Relaxed structures: TiO2

In TiO2 at 6 GPa, every Ti atom was replaced by Ge or Sn. Each began in the structure of TiO2, and the atoms and the lattice relaxed at 6 GPa within its symmetry.

GeO2 (P6222), at 6 GPa, relaxed in PBE (VASP) (doubtful):
{"group": "P6_222", "cell": {"a": 5.242, "c": 5.957}, "sites": [["Ge", "3c", 0, 0.5, "2/3"], ["O", "6j", 0.19, 0.3799, 0.5]]}
